Relaxed structures: ZnSnAs2

In ZnSnAs2, one Zn atom in 8 was replaced by Mo, Pt or Pb. All runs used one cell of 32 atoms, in which the atoms and the lattice relaxed.

Mo substituting for Zn in ZnSnAs2 (I-42d), 1 in 8, relaxed in r2SCAN:
{"group": "I-4", "cell": {"a": 8.315, "c": 23.564}, "sites": [["As", "8g", 0.0099, 0.7624, 0.0631], ["As", "8g", 0.011, 0.2618, 0.312], ["As", "8g", 0.0129, 0.2622, 0.8123], ["As", "8g", 0.0166, 0.7671, 0.5618], ["Mo", "2b", 0, 0, 0.5], ["Sn", "4e", 0, 0, 0.2498], ["Sn", "4f", 0, 0.5, 0.0012], ["Sn", "8g", 0.2484, 0.2502, 0.6253], ["Zn", "2a", 0, 0, 0], ["Zn", "2c", 0, 0.5, 0.25], ["Zn", "2d", 0, 0.5, 0.75], ["Zn", "8g", 0.2448, 0.7484, 0.1261]]}

Mo substituting for Zn in ZnSnAs2 (I-42d), 1 in 8, relaxed in PBEsol:
{"group": "I-4", "cell": {"a": 8.287, "c": 23.481}, "sites": [["As", "8g", 0.0106, 0.7638, 0.0631], ["As", "8g", 0.0122, 0.2628, 0.3118], ["As", "8g", 0.0131, 0.2639, 0.8124], ["As", "8g", 0.0203, 0.7692, 0.5616], ["Mo", "2b", 0, 0, 0.5], ["Sn", "4e", 0, 0, 0.2495], ["Sn", "4f", 0, 0.5, 0.0013], ["Sn", "8g", 0.2472, 0.2492, 0.625], ["Zn", "2a", 0, 0, 0], ["Zn", "2c", 0, 0.5, 0.25], ["Zn", "2d", 0, 0.5, 0.75], ["Zn", "8g", 0.2434, 0.7488, 0.1266]]}

Pt substituting for Zn in ZnSnAs2 (I-42d), 1 in 8, relaxed in r2SCAN:
{"group": "I-4", "cell": {"a": 8.291, "c": 23.575}, "sites": [["As", "8g", 0.0097, 0.7614, 0.0622], ["As", "8g", 0.0106, 0.262, 0.3127], ["As", "8g", 0.012, 0.2618, 0.8125], ["As", "8g", 0.0167, 0.7678, 0.5615], ["Pt", "2b", 0, 0, 0.5], ["Sn", "4e", 0, 0, 0.2502], ["Sn", "4f", 0, 0.5, 0.5003], ["Sn", "8g", 0.2472, 0.25, 0.6246], ["Zn", "2a", 0, 0, 0], ["Zn", "2c", 0, 0.5, 0.25], ["Zn", "2d", 0, 0.5, 0.75], ["Zn", "8g", 0.246, 0.7492, 0.1254]]}

Pt substituting for Zn in ZnSnAs2 (I-42d), 1 in 8, relaxed in PBEsol:
{"group": "I-4", "cell": {"a": 8.265, "c": 23.493}, "sites": [["As", "8g", 0.0107, 0.7625, 0.0621], ["As", "8g", 0.0115, 0.2633, 0.3128], ["As", "8g", 0.0131, 0.263, 0.8125], ["As", "8g", 0.0188, 0.769, 0.5615], ["Pt", "2b", 0, 0, 0.5], ["Sn", "4e", 0, 0, 0.2502], ["Sn", "4f", 0, 0.5, 0.5005], ["Sn", "8g", 0.2467, 0.2502, 0.6244], ["Zn", "2a", 0, 0, 0], ["Zn", "2c", 0, 0.5, 0.25], ["Zn", "2d", 0, 0.5, 0.75], ["Zn", "8g", 0.2451, 0.7493, 0.1256]]}

Pb substituting for Zn in ZnSnAs2 (I-42d), 1 in 8, relaxed in r2SCAN:
{"group": "I-4", "cell": {"a": 8.408, "c": 23.783}, "sites": [["As", "8g", 0.0094, 0.2644, 0.3134], ["As", "8g", 0.0113, 0.7637, 0.0619], ["As", "8g", 0.0131, 0.7348, 0.5716], ["As", "8g", 0.0141, 0.256, 0.809], ["Pb", "2b", 0, 0, 0.5], ["Sn", "4e", 0, 0, 0.2541], ["Sn", "4f", 0, 0.5, 0.0006], ["Sn", "8g", 0.2429, 0.2431, 0.1276], ["Zn", "2a", 0, 0, 0], ["Zn", "2c", 0, 0.5, 0.25], ["Zn", "2d", 0, 0.5, 0.75], ["Zn", "8g", 0.2384, 0.7524, 0.1281]]}

Pb substituting for Zn in ZnSnAs2 (I-42d), 1 in 8, relaxed in PBEsol:
{"group": "I-4", "cell": {"a": 8.379, "c": 23.668}, "sites": [["As", "8g", 0.011, 0.2653, 0.313], ["As", "8g", 0.0127, 0.7668, 0.0625], ["As", "8g", 0.0147, 0.2589, 0.8096], ["As", "8g", 0.0147, 0.7353, 0.5703], ["Pb", "2b", 0, 0, 0.5], ["Sn", "4e", 0, 0, 0.2532], ["Sn", "4f", 0, 0.5, 0.0027], ["Sn", "8g", 0.2431, 0.2443, 0.1275], ["Zn", "2a", 0, 0, 0], ["Zn", "2c", 0, 0.5, 0.25], ["Zn", "2d", 0, 0.5, 0.75], ["Zn", "8g", 0.2388, 0.7517, 0.1281]]}
